Relaxed structures: In3As2Sb

One point defect at a time was put into In3As2Sb: Sb vacancy; As-on-Sb antisite; As interstitial. The perfect cell has 24 atoms. Its lattice was held, and the atoms relaxed.

A neutral As-on-Sb antisite in In3As2Sb (P3m1), 24-atom cell, relaxed in PBEsol (VASP):
{"group": "P3m1", "cell": {"a": 8.819, "c": 10.811}, "sites": [["As", "1a", 0, 0, 0.0095], ["As", "1b", "1/3", "2/3", 0.667], ["As", "1c", "2/3", "1/3", 0.3229], ["As", "3d", 0.0031, 0.5016, 0.0027], ["As", "3d", 0.1679, 0.3359, 0.33], ["In", "1a", 0, 0, 0.256], ["In", "1b", "1/3", "2/3", 0.9161], ["In", "1c", "2/3", "1/3", 0.5677], ["In", "3d", 0.0023, 0.5012, 0.2484], ["In", "3d", 0.1731, 0.3463, 0.5748], ["In", "3d", 0.3334, 0.1667, 0.9295], ["Sb", "3d", 0.333, 0.1665, 0.6682]]}

A neutral As interstitial in In3As2Sb (P3m1), 24-atom cell, relaxed in PBEsol (VASP):
25
Lattice="8.8194 0 0 -4.4097 7.6378 0 0 0 10.8106" pbc="T T T"
As 8.76 0.081 0.047
As 6.575 3.789 0.063
As -0.019 7.503 0.144
In 2.213 4.017 2.476
In 8.692 0.2 2.704
In -2.316 4.051 2.703
In 4.467 0.05 2.764
As -0.017 2.821 3.331
As 4.341 2.661 3.352
As -2.283 6.598 3.44
As 2.218 6.449 3.638
As 0.763 2.672 5.657
In 3.432 2.913 5.795
In -2.226 6.264 6.014
In 2.015 6.649 6.3
Sb -0.029 4.843 7.004
Sb 6.305 1.691 7.201
Sb 4.3 5.213 7.186
Sb 3.391 0.732 7.583
In 0.253 0.765 7.67
In -0.091 5.018 9.914
In 6.46 1.237 10.002
In 4.467 5.164 10.022
In 2.265 1.277 10.213
As 2.208 3.903 10.665
